Relaxed structures: BaP3

In BaP3, every P atom was replaced by As or Sb. Each began in the structure of BaP3, and the atoms and the lattice relaxed within its symmetry.

BaP3 (P21/c), relaxed in r2SCAN (VASP):
{"group": "P2_1/c", "cell": {"a": 6.54, "b": 7.824, "c": 8.207, "beta": 104.96}, "sites": [["Ba", "4e", 0.1891, 0.1121, 0.3038], ["P", "4e", 0.1996, 0.7274, 0.5432], ["P", "4e", 0.3108, 0.543, 0.187], ["P", "4e", 0.4613, 0.6302, 0.4453]]}

BaP3 (P21/c), relaxed in PBEsol (VASP):
{"group": "P2_1/c", "cell": {"a": 6.426, "b": 7.671, "c": 8.114, "beta": 104.81}, "sites": [["Ba", "4e", 0.187, 0.1121, 0.3027], ["P", "4e", 0.195, 0.7304, 0.5397], ["P", "4e", 0.3125, 0.5353, 0.1857], ["P", "4e", 0.4645, 0.6326, 0.4439]]}

BaP3 (P21/c), relaxed in LDA (Quantum ESPRESSO):
{"group": "P2_1/c", "cell": {"a": 6.379, "b": 7.599, "c": 8.056, "beta": 104.73}, "sites": [["Ba", "4e", 0.1867, 0.1133, 0.3019], ["P", "4e", 0.1939, 0.7309, 0.5391], ["P", "4e", 0.3122, 0.5336, 0.1853], ["P", "4e", 0.4645, 0.633, 0.4433]]}

BaP3 (P21/c), relaxed in revTPSS (VASP):
{"group": "P2_1/c", "cell": {"a": 6.496, "b": 7.754, "c": 8.165, "beta": 104.55}, "sites": [["Ba", "4e", 0.1861, 0.1115, 0.3032], ["P", "4e", 0.199, 0.7302, 0.5411], ["P", "4e", 0.3147, 0.5371, 0.1875], ["P", "4e", 0.4664, 0.632, 0.4449]]}

BaP3 (P21/c), relaxed in vdW-DF-C09 (SIESTA):
{"group": "P2_1/c", "cell": {"a": 6.451, "b": 7.599, "c": 8.226, "beta": 104.88}, "sites": [["Ba", "4e", 0.1901, 0.1114, 0.3006], ["P", "4e", 0.1868, 0.7296, 0.5389], ["P", "4e", 0.3084, 0.5309, 0.1864], ["P", "4e", 0.4614, 0.6354, 0.4432]]}

BaAs3 (P21/c), relaxed in r2SCAN (VASP):
{"group": "P2_1/c", "cell": {"a": 6.755, "b": 8.074, "c": 8.858, "beta": 104.65}, "sites": [["As", "4e", 0.1699, 0.7296, 0.5353], ["As", "4e", 0.3067, 0.5273, 0.1868], ["As", "4e", 0.4659, 0.6405, 0.4454], ["Ba", "4e", 0.1894, 0.096, 0.3016]]}

BaAs3 (P21/c), relaxed in PBEsol (VASP):
{"group": "P2_1/c", "cell": {"a": 6.649, "b": 7.831, "c": 8.796, "beta": 104.43}, "sites": [["As", "4e", 0.1623, 0.735, 0.5318], ["As", "4e", 0.31, 0.5178, 0.1893], ["As", "4e", 0.4687, 0.6465, 0.4462], ["Ba", "4e", 0.1862, 0.0946, 0.298]]}

BaSb3 (P21/c), relaxed in PBEsol (VASP):
{"group": "P2_1/c", "cell": {"a": 6.99, "b": 8.084, "c": 10.128, "beta": 103.8}, "sites": [["Ba", "4e", 0.1645, 0.0736, 0.2739], ["Sb", "4e", 0.1392, 0.7411, 0.0236], ["Sb", "4e", 0.3319, 0.0071, 0.7088], ["Sb", "4e", 0.4968, 0.6727, 0.458]]}

BaSb3 (P21/c), relaxed in LDA (Quantum ESPRESSO):
{"group": "P2_1/c", "cell": {"a": 6.921, "b": 8.016, "c": 9.992, "beta": 103.64}, "sites": [["Ba", "4e", 0.1652, 0.0748, 0.2746], ["Sb", "4e", 0.1376, 0.7428, 0.0234], ["Sb", "4e", 0.3308, 0.0068, 0.7078], ["Sb", "4e", 0.4968, 0.6731, 0.458]]}

BaSb3 (P21/c), relaxed in revTPSS (VASP):
{"group": "P2_1/c", "cell": {"a": 7.067, "b": 8.219, "c": 10.134, "beta": 103.83}, "sites": [["Ba", "4e", 0.1708, 0.0771, 0.2836], ["Sb", "4e", 0.1427, 0.7479, 0.5272], ["Sb", "4e", 0.3269, 0.0009, 0.7063], ["Sb", "4e", 0.4949, 0.6678, 0.4568]]}

BaSb3 (P21/c), relaxed in vdW-DF-C09 (SIESTA):
{"group": "P2_1/c", "cell": {"a": 7.017, "b": 7.839, "c": 10.412, "beta": 105.36}, "sites": [["Ba", "4e", 0.1974, 0.0641, 0.3003], ["Sb", "4e", 0.105, 0.7224, 0.5293], ["Sb", "4e", 0.2977, 0.0003, 0.7028], ["Sb", "4e", 0.4695, 0.6759, 0.4538]]}

BaAs3 (P21/c), held on the lattice of BaP3, relaxed in r2SCAN (VASP):
{"group": "P2_1/c", "cell": {"a": 6.539, "b": 7.824, "c": 8.205, "beta": 104.97}, "sites": [["As", "4e", 0.1533, 0.7328, 0.5292], ["As", "4e", 0.2951, 0.5149, 0.1811], ["As", "4e", 0.4609, 0.6445, 0.4449], ["Ba", "4e", 0.1969, 0.094, 0.2951]]}

BaAs3 (P21/c), held on the lattice of BaP3, relaxed in PBEsol (VASP):
{"group": "P2_1/c", "cell": {"a": 6.426, "b": 7.671, "c": 8.115, "beta": 104.81}, "sites": [["As", "4e", 0.1328, 0.7415, 0.5247], ["As", "4e", 0.2844, 0.5051, 0.1878], ["As", "4e", 0.4557, 0.6526, 0.4496], ["Ba", "4e", 0.2075, 0.0834, 0.2909]]}
